Computed properties of ScPd14Zn (P4/mmm)

The starting structure is a calculated one from the Alexandria database (agm005772876).

How was it computed?
Structure relaxed by r2SCAN in our DFT code. Relaxed separately: PBEsol (our DFT code), the machine-learned potential PET-OMat-S and the hybrid HSE06 (our DFT code).

Computing times, on virtual CPUs of a shared AMD EPYC server
Method | k-points | One run
r2SCAN (our DFT code) | 6×6×4 | 94 s on 1 CPU
r2SCAN (VASP) | 6×6×4 | not given
PBEsol (our DFT code) | 6×6×4 | 53 s on 1 CPU
TM (VASP) | 6×6×4 | not given
r2SCAN+SOC (our DFT code) | 6×6×4 | 83 s on 12 CPUs
HSE06 (our DFT code) | 6×6×4 | 53 s on 12 CPUs
PET-OMat-S | n/a | under 1 s on 1 CPU
One run is the wall time to compute the 16-atom cell from scratch, at fixed geometry with those k-points, plus any analysis of its bands, orbitals and charges, which differs between methods.

HSE06 tends to make a metal's bands too wide and its moments too large, so a GGA is often nearer to measurement. The density of states is a broadened average over interpolated bands, and can be 20% or more from the value at the Fermi level itself.

Where are the atoms?
The crystal is tetragonal (P4/mmm). Its primitive cell in POSCAR format:
ScPd14Zn
1.0
5.532 0 0
0 5.532 0
0 0 7.8456
Sc Zn Pd
1 1 14
Direct
0 0 0
0.5 0.5 0
0 0 0.5
0.5 0.5 0.5
0 0.5 0.5
0.5 0 0.5
0 0.5 0
0.5 0 0
0.2512 0.2512 0.2469
0.7488 0.7488 0.7531
0.7488 0.2512 0.2469
0.2512 0.7488 0.7531
0.7488 0.7488 0.2469
0.2512 0.2512 0.7531
0.2512 0.7488 0.2469
0.7488 0.2512 0.7531

What does the calculation predict?
Formation energy (eV/atom): r2SCAN gives −0.322, PBEsol gives −0.304, PET-OMat-S gives −0.300, HSE06 gives −0.403
Bulk modulus (GPa): PBEsol gives 189, PET-OMat-S gives 151, HSE06 gives 164
Density of states within 0.4 eV of E_F (states/eV per atom): r2SCAN gives 1.01, PBEsol gives 1.07, HSE06 gives 0.73
Shear modulus (GPa): PBEsol gives 59, PET-OMat-S gives 43, HSE06 gives 37

What is known of its stability?
At 0 K, PBEsol finds no imaginary vibration at the zone centre.